Relaxed structures: MnZn2N3

Films of MnZn2N3 with (100) faces were cut to different thicknesses. Each has the bulk's composition, and bare surfaces. Indices refer to the conventional cell of the ordered crystal (Cmc21). The in-plane lattice was held at the bulk's, and all atoms relaxed.

MnZn2N3 (Cmc21), spin-polarized, not the ground state, relaxed in r2SCAN:
{"group": "Cmc2_1", "cell": {"a": 9.453, "b": 5.491, "c": 5.175}, "sites": [["Mn", "4a", 0, 0.3347, 0.0121], ["N", "4a", 0, 0.3606, 0.657], ["N", "8b", 0.1522, 0.1824, 0.1116], ["Zn", "8b", 0.1648, 0.1668, 0.5003]]}

The (100) surface of MnZn2N3 (Cmc21), 4.7 Å film, spin-polarized, not the ground state, relaxed in r2SCAN:
12
Lattice="5.1747 0 0 0 5.4901 0 0 0 16.0993" pbc="T T F"
N 0.605 1.727 6.595
N 3.192 3.763 6.595
Zn 2.515 1.946 6.695
Zn 5.103 3.544 6.695
N 3.435 0.775 8.05
Mn 0.119 0.919 8.05
Mn 2.706 4.571 8.05
N 0.848 4.716 8.05
Zn 2.515 1.946 9.404
Zn 5.103 3.544 9.404
N 0.605 1.727 9.505
N 3.192 3.763 9.505

The (100) surface of MnZn2N3 (Cmc21), 4.7 Å film, spin-polarized, not the ground state, relaxed in PBEsol:
12
Lattice="5.1525 0 0 0 5.4489 0 0 0 16.0993" pbc="T T F"
N 0.603 1.699 6.597
N 3.179 3.75 6.597
Zn 2.497 1.949 6.71
Zn 5.074 3.5 6.71
N 3.433 0.773 8.05
Mn 0.119 0.893 8.05
Mn 2.695 4.556 8.05
N 0.856 4.676 8.05
Zn 2.497 1.949 9.39
Zn 5.074 3.5 9.39
N 0.603 1.699 9.502
N 3.179 3.75 9.502

The (100) surface of MnZn2N3 (Cmc21), 9.4 Å film, spin-polarized, not the ground state, relaxed in r2SCAN:
24
Lattice="5.1747 0 0 0 5.4901 0 0 0 20.8074" pbc="T T F"
N 0.574 1.74 6.58
N 3.161 3.75 6.58
Zn 2.479 1.946 6.76
Zn 5.066 3.544 6.76
N 3.421 0.769 8.028
Mn 0.091 0.91 7.997
Mn 2.679 4.58 7.997
N 0.834 4.721 8.028
N 0.611 1.747 9.459
N 3.199 3.743 9.459
Zn 2.619 1.833 9.645
Zn 0.031 3.657 9.645
Zn 0.031 0.912 11.163
Zn 2.619 4.578 11.163
N 3.199 0.998 11.348
N 0.611 4.492 11.348
Mn 2.679 1.835 12.81
N 0.834 1.976 12.78
N 3.421 3.514 12.78
Mn 0.091 3.655 12.81
Zn 5.066 0.799 14.048
Zn 2.479 4.691 14.048
N 3.161 1.005 14.228
N 0.574 4.485 14.228

The (100) surface of MnZn2N3 (Cmc21), 14.1 Å film, spin-polarized, not the ground state, relaxed in r2SCAN:
36
Lattice="5.1747 0 0 0 5.4901 0 0 0 25.5155" pbc="T T F"
N 0.563 1.74 6.572
N 3.151 3.75 6.572
Zn 2.468 1.946 6.744
Zn 5.055 3.544 6.744
N 3.409 0.768 8.014
Mn 0.079 0.911 7.991
Mn 2.667 4.579 7.991
N 0.821 4.722 8.014
N 0.595 1.741 9.457
N 3.182 3.749 9.457
Zn 2.605 1.834 9.619
Zn 0.018 3.656 9.619
Zn 0.027 0.918 11.188
Zn 2.614 4.572 11.188
N 3.191 0.997 11.323
N 0.604 4.494 11.323
Mn 2.674 1.838 12.758
N 0.837 1.978 12.758
N 3.424 3.512 12.758
Mn 0.087 3.652 12.758
N 3.191 0.997 14.193
N 0.604 4.494 14.193
Zn 0.027 0.918 14.327
Zn 2.614 4.572 14.327
Zn 2.605 1.834 15.896
Zn 0.018 3.656 15.896
N 0.595 1.741 16.059
N 3.182 3.749 16.059
N 3.409 0.768 17.501
Mn 0.079 0.911 17.525
Mn 2.667 4.579 17.525
N 0.821 4.722 17.501
Zn 2.468 1.946 18.771
Zn 5.055 3.544 18.771
N 0.563 1.74 18.943
N 3.151 3.75 18.943

The (100) surface of MnZn2N3 (Cmc21), 14.1 Å film, spin-polarized, not the ground state, relaxed in PBEsol:
36
Lattice="5.1525 0 0 0 5.4489 0 0 0 25.5155" pbc="T T F"
N 0.555 1.715 6.594
N 3.131 3.734 6.594
Zn 2.444 1.944 6.781
Zn 5.021 3.505 6.781
N 3.401 0.768 8.032
Mn 0.077 0.889 8.012
Mn 2.654 4.56 8.012
N 0.825 4.681 8.032
N 0.594 1.722 9.471
N 3.17 3.727 9.471
Zn 2.593 1.826 9.631
Zn 0.016 3.623 9.631
Zn 0.027 0.907 11.197
Zn 2.603 4.542 11.197
N 3.18 0.995 11.326
N 0.604 4.454 11.326
Mn 2.668 1.839 12.758
N 0.846 1.961 12.758
N 3.422 3.488 12.758
Mn 0.092 3.61 12.758
N 3.18 0.995 14.19
N 0.604 4.454 14.19
Zn 0.027 0.907 14.318
Zn 2.603 4.542 14.318
Zn 2.593 1.826 15.885
Zn 0.016 3.623 15.885
N 0.594 1.722 16.044
N 3.17 3.727 16.044
N 3.401 0.768 17.484
Mn 0.077 0.889 17.504
Mn 2.654 4.56 17.504
N 0.825 4.681 17.484
Zn 2.444 1.944 18.734
Zn 5.021 3.505 18.734
N 0.555 1.715 18.922
N 3.131 3.734 18.922
